Tetragonal HfTiRuZn from first principles

This crystal was built from Hf2RuZn (P4/mmm) by replacing 50% of the Hf by Nb in an ordered pattern, then replacing Nb by Ti.

We optimised the atoms and lattice with plane-wave r2SCAN, keeping the symmetry. For comparison we relaxed it with the hybrid HSE06, PBEsol and the machine-learned potential PET-MAD-S 1.6.

Computing times, on virtual CPUs of a shared AMD EPYC server
Method | k-points | One run
r2SCAN | 8×8×8 | 66 s on 1 CPU
PBEsol | 8×8×8 | 42 s on 1 CPU
r2SCAN+SOC | 8×8×8 | 96 s on 2 CPUs
HSE06 | 8×8×8 | 42 s on 12 CPUs
HISS | 8×8×8 | 73 s on 12 CPUs
PET-MAD-S 1.6 | n/a | under 1 s on 1 CPU
One run is the wall time to compute the 8-atom cell from scratch, at fixed geometry with those k-points, plus any analysis of its bands, orbitals and charges, which differs between methods.

HSE06 tends to make a metal's bands too wide and its moments too large, so a GGA is often nearer to measurement. The density of states is a broadened average over interpolated bands, and can be 20% or more from the value at the Fermi level itself.

Property | r2SCAN | HSE06 | PBEsol | PET-MAD-S 1.6
Formation energy (eV/atom) | −0.492 | −0.526 | −0.438 | −0.461
Volume per atom (Å³) | 16.15 | 16.20 | 15.84 | 16.28
Bulk modulus (GPa) | n/a | 161 | 162 | 138
Density of states at E_F (states/eV per atom) | 0.34 | 0.23 | 0.40 | n/a
Shear modulus (GPa) | n/a | 85 | 73 | 52
Debye temperature from elasticity (K) | n/a | 380 | 354 | 301
Highest phonon at Γ (cm⁻¹) | 255 | 257 | 251 | 242

It has no band gap in r2SCAN, and the states at the Fermi level are mainly Ti d and Hf d. It has none in HSE06 or HISS either.

At 0 K, r2SCAN finds no imaginary vibration at the zone centre, though PET-MAD-S 1.6 finds it unstable, with imaginary vibration in a supercell of 32 atoms (down to 28i cm⁻¹).

The crystal is tetragonal (I4/mmm). Its primitive cell in extended XYZ format, in Å:
8
Lattice="0 -3.1605 3.1605 0 -3.1605 -3.1605 6.4678 3.1605 0" pbc="T T T"
Zn 3.234 -1.58 -1.58
Zn 3.234 -1.58 1.58
Ru 0 -1.58 -1.58
Ru 0 -1.58 1.58
Ti 1.574 0 0
Ti 4.894 0 0
Hf 1.561 -3.16 0
Hf 4.907 -3.16 0